Relaxed structures: NbPt6Ni2

The outermost plane of Pt on both faces of a (100) film of NbPt6Ni2 was replaced by Pd, Ir or Au. The film has 18 atoms in its cell. They relaxed, at the in-plane lattice that an earlier step gave it.

A (100) film of NbPt6Ni2, about 11 Å thick (on the ordered crystal's own axes), relaxed in PBEsol:
18
Lattice="3.826 0 0 0 6.1013 0 0 0 23.3316" pbc="T T F"
Pt 1.913 3.178 6.725
Pt 0 1.34 7.142
Pt 1.913 5.6 7.785
Ni 0 3.868 8.352
Nb 1.913 1.877 8.881
Ni 0 0.066 9.505
Pt 1.913 4.317 10.109
Pt 0 2.465 10.634
Pt 1.913 0.673 11.341
Pt 0 4.974 11.991
Pt 1.913 3.183 12.698
Pt 0 1.33 13.223
Ni 1.913 5.582 13.826
Nb 0 3.771 14.45
Ni 1.913 1.78 14.98
Pt 0 0.048 15.547
Pt 1.913 4.307 16.19
Pt 0 2.47 16.607

A (100) film of NbPt6Ni2, about 11 Å thick (on the ordered crystal's own axes), relaxed in r2SCAN:
18
Lattice="3.826 0 0 0 6.1013 0 0 0 23.3316" pbc="T T F"
Pt 1.913 3.19 6.675
Pt 0 1.346 7.081
Pt 1.913 5.614 7.749
Ni 0 3.89 8.313
Nb 1.913 1.883 8.843
Ni 0 0.066 9.482
Pt 1.913 4.32 10.09
Pt 0 2.462 10.607
Pt 1.913 0.675 11.331
Pt 0 4.973 12.001
Pt 1.913 3.186 12.725
Pt 0 1.328 13.242
Ni 1.913 5.582 13.849
Nb 0 3.764 14.489
Ni 1.913 1.758 15.018
Pt 0 0.033 15.583
Pt 1.913 4.302 16.25
Pt 0 2.458 16.657

A (100) film of NbPt6Ni2, about 11 Å thick (on the ordered crystal's own axes), with Pd for the outermost Pt, relaxed in PBEsol:
18
Lattice="3.826 0 0 0 6.1013 0 0 0 22.8832" pbc="T T F"
Pd 1.913 3.188 6.445
Pt 0 1.351 6.943
Pt 1.913 5.589 7.584
Ni 0 3.845 8.153
Nb 1.913 1.883 8.645
Ni 0 0.051 9.288
Pt 1.913 4.308 9.893
Pt 0 2.46 10.409
Pt 1.913 0.673 11.107
Pt 0 4.975 11.776
Pt 1.913 3.187 12.475
Pt 0 1.34 12.99
Ni 1.913 5.597 13.595
Nb 0 3.765 14.238
Ni 1.913 1.803 14.73
Pt 0 0.059 15.299
Pt 1.913 4.296 15.941
Pd 0 2.46 16.439

A (100) film of NbPt6Ni2, about 11 Å thick (on the ordered crystal's own axes), with Pd for the outermost Pt, relaxed in r2SCAN:
18
Lattice="3.826 0 0 0 6.1013 0 0 0 22.8832" pbc="T T F"
Pd 1.913 3.202 6.381
Pt 0 1.361 6.885
Pt 1.913 5.598 7.55
Ni 0 3.859 8.121
Nb 1.913 1.889 8.607
Ni 0 0.045 9.267
Pt 1.913 4.308 9.876
Pt 0 2.456 10.382
Pt 1.913 0.673 11.095
Pt 0 4.974 11.788
Pt 1.913 3.192 12.501
Pt 0 1.34 13.008
Ni 1.913 5.603 13.616
Nb 0 3.758 14.277
Ni 1.913 1.789 14.763
Pt 0 0.05 15.334
Pt 1.913 4.287 15.998
Pd 0 2.446 16.502

A (100) film of NbPt6Ni2, about 11 Å thick (on the ordered crystal's own axes), with Ir for the outermost Pt, relaxed in PBEsol:
18
Lattice="3.826 0 0 0 6.1013 0 0 0 22.8832" pbc="T T F"
Ir 1.913 3.152 6.558
Pt 0 1.333 6.916
Pt 1.913 5.575 7.521
Ni 0 3.865 8.118
Nb 1.913 1.905 8.648
Ni 0 0.059 9.275
Pt 1.913 4.331 9.879
Pt 0 2.461 10.422
Pt 1.913 0.674 11.125
Pt 0 4.974 11.758
Pt 1.913 3.187 12.461
Pt 0 1.317 13.004
Ni 1.913 5.588 13.608
Nb 0 3.743 14.236
Ni 1.913 1.783 14.765
Pt 0 0.073 15.362
Pt 1.913 4.315 15.967
Ir 0 2.496 16.325

A (100) film of NbPt6Ni2, about 11 Å thick (on the ordered crystal's own axes), with Ir for the outermost Pt, relaxed in r2SCAN:
18
Lattice="3.826 0 0 0 6.1013 0 0 0 22.8832" pbc="T T F"
Ir 1.913 3.166 6.512
Pt 0 1.336 6.857
Pt 1.913 5.591 7.49
Ni 0 3.886 8.082
Nb 1.913 1.916 8.602
Ni 0 0.064 9.255
Pt 1.913 4.336 9.86
Pt 0 2.459 10.396
Pt 1.913 0.676 11.117
Pt 0 4.971 11.766
Pt 1.913 3.189 12.487
Pt 0 1.311 13.023
Ni 1.913 5.584 13.628
Nb 0 3.732 14.281
Ni 1.913 1.762 14.801
Pt 0 0.057 15.394
Pt 1.913 4.312 16.026
Ir 0 2.482 16.371

A (100) film of NbPt6Ni2, about 11 Å thick (on the ordered crystal's own axes), with Au for the outermost Pt, relaxed in PBEsol:
18
Lattice="3.826 0 0 0 6.1013 0 0 0 22.8832" pbc="T T F"
Au 1.913 3.217 6.339
Pt 0 1.342 6.925
Pt 1.913 5.596 7.583
Ni 0 3.855 8.158
Nb 1.913 1.856 8.669
Ni 0 0.055 9.283
Pt 1.913 4.301 9.889
Pt 0 2.461 10.401
Pt 1.913 0.672 11.099
Pt 0 4.976 11.784
Pt 1.913 3.187 12.482
Pt 0 1.346 12.994
Ni 1.913 5.593 13.6
Nb 0 3.791 14.215
Ni 1.913 1.792 14.725
Pt 0 0.052 15.3
Pt 1.913 4.306 15.958
Au 0 2.431 16.544

A (100) film of NbPt6Ni2, about 11 Å thick (on the ordered crystal's own axes), with Au for the outermost Pt, relaxed in r2SCAN:
18
Lattice="3.826 0 0 0 6.1013 0 0 0 22.8832" pbc="T T F"
Au 1.913 3.229 6.266
Pt 0 1.349 6.869
Pt 1.913 5.599 7.546
Ni 0 3.87 8.126
Nb 1.913 1.858 8.633
Ni 0 0.05 9.26
Pt 1.913 4.3 9.871
Pt 0 2.456 10.375
Pt 1.913 0.671 11.087
Pt 0 4.977 11.796
Pt 1.913 3.192 12.508
Pt 0 1.348 13.013
Ni 1.913 5.598 13.624
Nb 0 3.79 14.251
Ni 1.913 1.778 14.757
Pt 0 0.048 15.337
Pt 1.913 4.298 16.014
Au 0 2.418 16.618
